Relaxed structures: Li5AuO4

In Li5AuO4, one O atom in 16 was replaced by P or S. All runs used one cell of 40 atoms, in which the atoms and the lattice relaxed.

Li5AuO4 (C2/m), relaxed in HSE06:
{"group": "C2/m", "cell": {"a": 4.68, "b": 9.46, "c": 4.673, "beta": 102.58}, "sites": [["Au", "2d", 0, 0.5, 0.5], ["Li", "2a", 0, 0, 0], ["Li", "4g", 0, 0.2793, 0], ["Li", "4h", 0, 0.2104, 0.5], ["O", "8j", 0.2425, 0.3536, 0.7483]]}

Li5AuO4 (C2/m), relaxed in PBEsol:
{"group": "C2/m", "cell": {"a": 4.702, "b": 9.404, "c": 4.698, "beta": 102.91}, "sites": [["Au", "2d", 0, 0.5, 0.5], ["Li", "2a", 0, 0, 0], ["Li", "4g", 0, 0.2825, 0], ["Li", "4h", 0, 0.2076, 0.5], ["O", "8j", 0.2442, 0.3526, 0.7498]]}

Li5AuO4 (C2/m), relaxed in r2SCAN+rVV10:
{"group": "C2/m", "cell": {"a": 4.672, "b": 9.415, "c": 4.668, "beta": 102.37}, "sites": [["Au", "2d", 0, 0.5, 0.5], ["Li", "2a", 0, 0, 0], ["Li", "4g", 0, 0.2809, 0], ["Li", "4h", 0, 0.2088, 0.5], ["O", "8j", 0.2448, 0.3526, 0.7502]]}

P substituting for O in Li5AuO4 (C2/m), 1 in 16, spin-polarized, relaxed in HSE06:
40
Lattice="3.3767 4.8399 -4.6978 3.425 -4.7557 -4.5765 -6.139 -4.7077 -4.6436" pbc="T T T"
Li 0.125 -2.604 -11.625
O -1.376 -3.242 -10.468
O -1.321 -6.025 -10.449
O 1.006 -1.245 -10.413
Li -0.319 -4.697 -9.29
Li 1.999 -2.604 -9.324
Li -0.379 -1.979 -9.296
Li 4.381 -2.026 -9.327
Li 2.041 0.019 -9.224
O -1.886 -7.954 -8.202
O -1.808 -1.262 -8.214
O 0.617 -3.324 -8.08
O 3.096 -1.377 -8.123
O 0.561 -6.124 -8.043
Li -1.005 -2.795 -7.109
Au -0.977 0.229 -7.146
Li -0.934 -6.67 -6.964
Li 1.746 -2.081 -7.048
Li -3.214 -1.849 -6.965
Li 1.427 2.074 -6.983
Au -3.221 -4.691 -6.861
Au 1.503 -4.75 -6.943
Li 4.013 -2.717 -6.941
Au 3.906 0.045 -6.949
O -0.11 1.631 -5.97
O 2.341 3.451 -5.911
O 2.464 -3.381 -5.838
O -2.351 -3.279 -5.79
P 0.098 -1.057 -5.698
Li 3.42 -4.704 -4.652
Li -3.854 -2.549 -4.682
Li 3.383 2.251 -4.69
Li 3.382 -2.04 -4.649
Li 1.144 -2.912 -4.471
Li -1.518 -2.257 -4.473
Li 1.576 0.07 -4.397
O -0.388 -3.43 -3.402
O 2.118 1.461 -3.408
O 2.023 -1.39 -3.348
Li 0.464 -2.001 -2.315

P substituting for O in Li5AuO4 (C2/m), 1 in 16, spin-polarized, relaxed in PBEsol:
40
Lattice="3.4248 4.8054 -4.7145 3.4418 -4.721 -4.6149 -6.1551 -4.7043 -4.6399" pbc="T T T"
Li 0.166 -2.634 -11.663
O -1.293 -6.024 -10.472
O -1.332 -3.241 -10.495
O 1.06 -1.279 -10.452
Li 2.049 -2.644 -9.356
Li 4.448 -1.982 -9.359
Li -0.302 -4.686 -9.326
Li -0.337 -1.964 -9.322
Li 2.081 0.017 -9.281
O -1.887 -7.908 -8.232
O 3.125 -1.375 -8.171
O -1.791 -1.278 -8.246
O 0.561 -6.109 -8.071
O 0.639 -3.305 -8.123
Au -0.942 0.193 -7.159
Li -0.981 -2.82 -7.127
Li 1.766 -2.046 -7.082
Li -0.929 -6.631 -6.985
Au 1.525 -4.729 -6.978
Li 4.048 -2.72 -6.975
Li -3.197 -1.827 -6.972
Au 3.947 0.043 -6.985
Li 1.484 2.005 -6.994
Au -3.219 -4.679 -6.887
O 2.504 -3.361 -5.873
O -0.041 1.575 -5.948
O 2.398 3.405 -5.918
O -2.33 -3.274 -5.797
P 0.116 -1.098 -5.702
Li 3.453 -4.68 -4.69
Li -3.858 -2.59 -4.682
Li 3.398 -1.978 -4.683
Li 3.43 2.21 -4.72
Li 1.167 -2.945 -4.5
Li -1.522 -2.228 -4.472
Li 1.536 0.123 -4.434
O -0.389 -3.395 -3.43
O 2.021 -1.371 -3.392
O 2.142 1.487 -3.432
Li 0.467 -1.954 -2.347

P substituting for O in Li5AuO4 (C2/m), 1 in 16, spin-polarized, relaxed in r2SCAN:
40
Lattice="3.391 4.8332 -4.7046 3.4285 -4.7505 -4.5924 -6.1536 -4.7133 -4.6547" pbc="T T T"
Li 0.128 -2.623 -11.648
O -1.319 -6.042 -10.467
O -1.368 -3.243 -10.484
O 1.014 -1.265 -10.434
Li -0.321 -4.7 -9.317
Li 2.009 -2.613 -9.344
Li -0.375 -1.98 -9.311
Li 4.404 -2.023 -9.339
Li 2.042 0.019 -9.252
O -1.896 -7.944 -8.221
O 3.095 -1.384 -8.151
O -1.815 -1.271 -8.237
O 0.551 -6.13 -8.071
O 0.614 -3.316 -8.11
Au -0.968 0.219 -7.152
Li -1.01 -2.817 -7.124
Li 1.75 -2.08 -7.067
Li -0.941 -6.658 -6.981
Au 1.507 -4.75 -6.962
Li 4.021 -2.726 -6.957
Li -3.22 -1.842 -6.98
Au 3.915 0.043 -6.964
Li 1.441 2.056 -6.994
Au -3.237 -4.695 -6.884
O -0.09 1.634 -5.968
O 2.366 3.434 -5.911
O 2.485 -3.376 -5.85
O -2.356 -3.28 -5.798
P 0.102 -1.088 -5.716
Li 3.435 -4.705 -4.664
Li -3.862 -2.569 -4.69
Li 3.386 -2.023 -4.662
Li 3.396 2.241 -4.703
Li 1.15 -2.93 -4.48
Li -1.525 -2.253 -4.482
Li 1.563 0.085 -4.426
O -0.401 -3.416 -3.417
O 2.012 -1.396 -3.372
O 2.116 1.478 -3.43
Li 0.464 -1.988 -2.326

P substituting for O in Li5AuO4 (C2/m), 1 in 16, spin-polarized, relaxed in r2SCAN+rVV10:
40
Lattice="3.3793 4.8246 -4.6861 3.4019 -4.727 -4.5695 -6.1409 -4.7047 -4.6424" pbc="T T T"
Li 0.111 -2.613 -11.605
O -1.336 -6.02 -10.424
O -1.374 -3.228 -10.447
O 0.996 -1.257 -10.393
Li -0.336 -4.681 -9.281
Li 1.987 -2.601 -9.301
Li -0.385 -1.97 -9.276
Li 4.376 -2.006 -9.293
Li 2.022 0.027 -9.222
O -1.909 -7.917 -8.193
O -1.822 -1.265 -8.209
O 0.595 -3.297 -8.081
O 3.063 -1.369 -8.117
O 0.521 -6.104 -8.034
Li -1.018 -2.806 -7.1
Au -0.971 0.218 -7.126
Li 1.721 -2.058 -7.034
Li -3.219 -1.832 -6.957
Li 1.435 2.052 -6.966
Li -0.957 -6.634 -6.95
Au -3.239 -4.681 -6.863
Au 1.484 -4.727 -6.932
Li 3.989 -2.714 -6.928
Au 3.889 0.053 -6.934
O -0.084 1.625 -5.941
O 2.355 3.429 -5.884
O 2.468 -3.357 -5.826
O -2.355 -3.271 -5.777
P 0.078 -1.08 -5.67
Li -3.856 -2.568 -4.678
Li 3.383 2.242 -4.686
Li 3.412 -4.684 -4.643
Li 3.363 -2.006 -4.644
Li 1.142 -2.923 -4.461
Li -1.536 -2.249 -4.459
Li 1.57 0.098 -4.432
O -0.409 -3.401 -3.406
O 1.997 -1.384 -3.364
O 2.108 1.484 -3.422
Li 0.457 -1.969 -2.322

S substituting for O in Li5AuO4 (C2/m), 1 in 16, relaxed in HSE06:
40
Lattice="3.3593 4.8276 -4.6651 3.421 -4.7959 -4.5872 -6.0737 -4.7341 -4.6253" pbc="T T T"
Li 0.167 -2.658 -11.564
O -1.264 -6.094 -10.42
O -1.323 -3.304 -10.423
O 1.035 -1.288 -10.389
Li -0.273 -4.743 -9.28
Li 2.023 -2.629 -9.312
Li 4.391 -2.072 -9.292
Li -0.342 -2.031 -9.253
Li 2.034 -0.003 -9.208
O -1.755 -1.272 -8.154
O -1.803 -8.037 -8.147
O 0.629 -6.177 -8.068
O 0.667 -3.405 -8.118
O 3.075 -1.405 -8.094
Au -0.932 0.217 -7.065
Li -0.869 -6.689 -6.958
Au 1.549 -4.803 -6.954
Li -0.897 -2.817 -7.041
Li 1.704 -2.157 -7.04
Li 1.452 2.067 -6.951
Au -3.182 -4.727 -6.866
Li 3.992 -2.744 -6.918
Li -3.166 -1.898 -6.941
Au 3.895 0.01 -6.927
O -0.084 1.642 -5.941
O 2.366 3.432 -5.87
O 2.49 -3.432 -5.826
O -2.321 -3.321 -5.776
S 0.138 -1.205 -5.716
Li -3.785 -2.577 -4.661
Li 3.365 2.203 -4.657
Li 3.376 -2.055 -4.633
Li 1.151 -2.945 -4.486
Li -1.453 -2.268 -4.494
Li 1.282 0.064 -4.326
O -0.378 -3.449 -3.402
O 2.016 -1.413 -3.362
O 2.06 1.442 -3.411
Li 0.488 -2.032 -2.305
Li 0.013 0.023 -0.068

S substituting for O in Li5AuO4 (C2/m), 1 in 16, relaxed in PBEsol:
40
Lattice="3.3946 4.7911 -4.6884 3.4514 -4.7686 -4.6233 -6.0846 -4.712 -4.6245" pbc="T T T"
Li 0.21 -2.678 -11.61
O -1.283 -3.289 -10.452
O -1.228 -6.078 -10.449
O 1.087 -1.307 -10.43
Li 2.066 -2.668 -9.358
Li -0.247 -4.724 -9.319
Li -0.306 -1.995 -9.286
Li 4.447 -2.03 -9.346
Li 2.077 -0.013 -9.252
O -1.793 -7.985 -8.183
O 0.693 -3.384 -8.162
O -1.734 -1.283 -8.184
O 0.653 -6.155 -8.113
O 3.113 -1.41 -8.144
Li -0.877 -2.838 -7.067
Li 1.737 -2.132 -7.077
Au -0.903 0.204 -7.081
Li -0.849 -6.633 -6.986
Au 1.58 -4.781 -6.989
Li 4.035 -2.753 -6.959
Li -3.151 -1.869 -6.952
Au 3.939 0.004 -6.966
Li 1.49 2.015 -6.977
Au -3.174 -4.704 -6.888
O 2.529 -3.411 -5.854
O -0.045 1.627 -5.942
O 2.41 3.392 -5.887
O -2.303 -3.3 -5.784
S 0.171 -1.225 -5.737
Li -3.786 -2.605 -4.665
Li 3.401 -2.009 -4.665
Li 3.401 2.154 -4.683
Li 1.172 -2.98 -4.514
Li -1.443 -2.226 -4.509
Li 1.287 0.081 -4.357
O -0.373 -3.418 -3.425
O 2.027 -1.407 -3.397
O 2.08 1.453 -3.432
Li 0.498 -1.997 -2.327
Li 0.021 0.021 -0.068

S substituting for O in Li5AuO4 (C2/m), 1 in 16, relaxed in r2SCAN:
40
Lattice="3.364 4.8198 -4.6716 3.4218 -4.7917 -4.6001 -6.0882 -4.734 -4.6439" pbc="T T T"
Li 0.159 -2.672 -11.595
O -1.269 -6.104 -10.443
O -1.326 -3.3 -10.445
O 1.036 -1.306 -10.412
Li -0.282 -4.744 -9.309
Li 2.02 -2.646 -9.335
Li 4.395 -2.06 -9.313
Li -0.347 -2.025 -9.278
Li 2.028 -0.007 -9.232
O -1.818 -8.024 -8.175
O 0.657 -3.398 -8.151
O -1.767 -1.284 -8.183
O 0.616 -6.182 -8.098
O 3.068 -1.413 -8.12
Li -0.907 -2.833 -7.064
Li 1.702 -2.155 -7.06
Au -0.934 0.213 -7.081
Li -0.877 -6.677 -6.978
Au 1.546 -4.802 -6.973
Li -3.176 -1.891 -6.961
Li 1.455 2.05 -6.965
Au -3.196 -4.727 -6.89
Li 3.994 -2.75 -6.933
Au 3.897 0.007 -6.942
O -0.075 1.644 -5.942
O 2.377 3.415 -5.872
O 2.501 -3.425 -5.836
O -2.326 -3.316 -5.788
S 0.137 -1.217 -5.732
Li -3.795 -2.593 -4.676
Li 3.369 2.188 -4.666
Li 3.376 -2.04 -4.644
Li 1.15 -2.963 -4.499
Li -1.461 -2.258 -4.508
Li 1.269 0.074 -4.343
O -0.391 -3.436 -3.417
O 2.008 -1.418 -3.378
O 2.056 1.456 -3.425
Li 0.487 -2.022 -2.315
Li 0.02 0.022 -0.068

S substituting for O in Li5AuO4 (C2/m), 1 in 16, relaxed in r2SCAN+rVV10:
40
Lattice="3.3502 4.8036 -4.6556 3.4057 -4.7734 -4.5836 -6.0727 -4.7181 -4.6348" pbc="T T T"
Li 0.148 -2.667 -11.561
O -1.273 -6.082 -10.412
O -1.328 -3.287 -10.413
O 1.024 -1.302 -10.381
Li -0.289 -4.727 -9.283
Li 2.006 -2.633 -9.304
Li 4.375 -2.054 -9.28
Li -0.354 -2.02 -9.25
Li 2.013 -0.005 -9.204
O -1.822 -7.994 -8.155
O -1.768 -1.28 -8.161
O 0.603 -6.159 -8.076
O 0.645 -3.384 -8.128
O 3.047 -1.408 -8.096
Au -0.936 0.213 -7.061
Li -0.883 -6.648 -6.959
Au 1.535 -4.783 -6.951
Li -0.912 -2.827 -7.045
Li 1.687 -2.145 -7.037
Au -3.194 -4.711 -6.874
Li 3.973 -2.741 -6.911
Li -3.171 -1.88 -6.943
Au 3.878 0.008 -6.917
Li 1.446 2.042 -6.944
O -0.076 1.641 -5.923
O 2.368 3.404 -5.851
O 2.49 -3.409 -5.815
O -2.322 -3.304 -5.772
S 0.132 -1.214 -5.71
Li -3.786 -2.585 -4.666
Li 3.359 -2.032 -4.631
Li 3.356 2.181 -4.649
Li 1.145 -2.952 -4.48
Li -1.46 -2.252 -4.495
Li 1.264 0.075 -4.331
O -0.396 -3.422 -3.408
O 1.995 -1.415 -3.37
O 2.046 1.454 -3.416
Li 0.483 -2.012 -2.306
Li 0.021 0.021 -0.068
